Relaxed structures: Pb2ZrTiO6

Biaxial strain was applied to Pb2ZrTiO6 in the (001) plane. Positive strain is tensile. Indices refer to the conventional cell of the ordered crystal (Pmm2). On the tetragonal axes of the simpler crystal in which Ti and Zr aren't told apart, (001) is of the type {001}. The atoms and the rest of the lattice relaxed, so that the only stress is the imposed one.

Pb2ZrTiO6 (Pmm2), -0.75% biaxial strain in the (001) plane, relaxed in PBEsol (Quantum ESPRESSO):
{"group": "Pmm2", "cell": {"a": 3.978, "b": 7.874, "c": 4.331}, "sites": [["O", "1a", 0, 0, 0.495], ["O", "1b", 0, 0.5, 0.4765], ["O", "1c", 0.5, 0, 0.99], ["O", "1d", 0.5, 0.5, 0.0273], ["O", "2h", 0.5, 0.2386, 0.485], ["Pb", "2g", 0, 0.2413, 0.131], ["Ti", "1c", 0.5, 0, 0.5844], ["Zr", "1d", 0.5, 0.5, 0.5751]]}

Pb2ZrTiO6 (Pmm2), -1.5% biaxial strain in the (001) plane, relaxed in PBEsol (Quantum ESPRESSO):
{"group": "Pmm2", "cell": {"a": 3.948, "b": 7.815, "c": 4.4}, "sites": [["O", "1a", 0, 0, 0.4943], ["O", "1b", 0, 0.5, 0.4737], ["O", "1c", 0.5, 0, 0.9862], ["O", "1d", 0.5, 0.5, 0.025], ["O", "2h", 0.5, 0.2388, 0.4828], ["Pb", "2g", 0, 0.2417, 0.1334], ["Ti", "1c", 0.5, 0, 0.5876], ["Zr", "1d", 0.5, 0.5, 0.5813]]}

Pb2ZrTiO6 (Pmm2), -2.25% biaxial strain in the (001) plane, relaxed in PBEsol (Quantum ESPRESSO):
{"group": "Pmm2", "cell": {"a": 3.917, "b": 7.755, "c": 4.483}, "sites": [["O", "1a", 0, 0, 0.4935], ["O", "1b", 0, 0.5, 0.4712], ["O", "1c", 0.5, 0, 0.9817], ["O", "1d", 0.5, 0.5, 0.0215], ["O", "2h", 0.5, 0.2391, 0.4805], ["Pb", "2g", 0, 0.2421, 0.1365], ["Ti", "1c", 0.5, 0, 0.5908], ["Zr", "1d", 0.5, 0.5, 0.5876]]}

Pb2ZrTiO6 (Pmm2), -2.25% biaxial strain in the (001) plane, other dimensions held, relaxed in PBEsol (Quantum ESPRESSO):
{"group": "Pmm2", "cell": {"a": 3.917, "b": 7.755, "c": 4.274}, "sites": [["O", "1a", 0, 0, 0.4991], ["O", "1b", 0, 0.5, 0.4734], ["O", "1c", 0.5, 0, 0.9994], ["O", "1d", 0.5, 0.5, 0.0346], ["O", "2h", 0.5, 0.2386, 0.4852], ["Pb", "2g", 0, 0.2413, 0.1204], ["Ti", "1c", 0.5, 0, 0.5855], ["Zr", "1d", 0.5, 0.5, 0.5772]]}
